LuEu2Ni7C2 (P63/mmc)

The starting structure is that of Lu3Ni7B2 (P63/mmc), with the Lu on one of its sites replaced by Eu, and B replaced by C.

VASP relaxed the atoms and the lattice in PBE+U, with PBE PAW potentials (C, Ni_pv, Eu, Lu_3), a 520 eV cutoff, Gaussian smearing of 0.1 eV, U = 6 eV on Eu f and 6×6×2 k-points along the computed cell's own vectors. The spins are collinear and spin–orbit coupling is left out, so no moment has an orbital part. An atom's moment is the part within a sphere round it, so the atoms' moments needn't add up to the cell's. In a test, a search of spin orders like the one below ended with antiparallel spins for three in four known antiferromagnets, and with parallel ones for seven in eight ferromagnets.

Computing times, on virtual CPUs of a shared Intel Xeon server
Method | k-points | Work | Runs | Total CPU time
PBE+U (VASP) | 6×6×2 | 1 cell of 24 atoms, relaxed | 4 | 52 h
A total includes any relaxation, mostly from another method's geometry, and further runs for band edges, spin states, other properties or references, whose cells and meshes can differ.

The PBE+U formation energy is against the pure elements, each relaxed by the same method, and has no fitted corrections. In a test on known compounds, such values lay typically 0.05 eV per atom from measured enthalpies, and over 0.18 in one case of ten. It doesn't show whether the crystal is stable against other compounds.

The crystal is hexagonal (P63/mmc). Its 24-atom cell in extended XYZ format, in Å:
24
Lattice="5.1374 0 0 -2.5687 4.4491 0 0 0 14.3134" pbc="T T T"
C 2.569 1.483 10.735
C 0 2.966 3.578
C 0 0 10.735
C 0 0 3.578
Ni 0 0 7.157
Ni 0 0 0
Ni 1.273 0.735 9.457
Ni 1.295 3.714 2.301
Ni 3.864 0.735 9.457
Ni 2.569 2.979 9.457
Ni 0 1.47 2.301
Ni -1.295 3.714 2.301
Ni 1.295 3.714 4.856
Ni 0 1.47 4.856
Ni -1.295 3.714 4.856
Ni 3.864 0.735 12.013
Ni 2.569 2.979 12.013
Ni 1.273 0.735 12.013
Eu 2.569 1.483 0.441
Eu 0 2.966 7.598
Eu 0 2.966 13.872
Eu 2.569 1.483 6.715
Lu 2.569 1.483 3.578
Lu 0 2.966 10.735

Spin moments in μB, in the same order of atoms:
PBE+U: 0.00 0.00 0.00 0.00 −0.10 −0.10 −0.02 −0.02 −0.02 −0.02 −0.02 −0.02 −0.02 −0.02 −0.02 −0.02 −0.02 −0.02 6.74 6.74 6.74 6.74 0.06 0.06

Net spin moment of the 24-atom cell: PBE+U gives 28.39 μB
Formation energy: PBE+U gives −0.150 eV/atom
Volume: PBE+U gives 13.63 Å³ per atom

In PBE+U the state given has parallel spins, and no gap or one of under 0.1 eV. Its spins started with sizes of 1.5 μB on Ni and 7 μB on Eu. The crystal was first relaxed from a start with the spin of Eu opposed to those of the 3d metals, and two other patterns of signs were then tried at that geometry. The first state is the one given. The nearest other had antiparallel spins that cancel, and lay 20 meV per atom of Eu above it. An order that wasn't tried may lie lower. The relaxation kept the symmetry of the atoms and their starting spins. Any distortions of under 0.02 Å were then averaged out.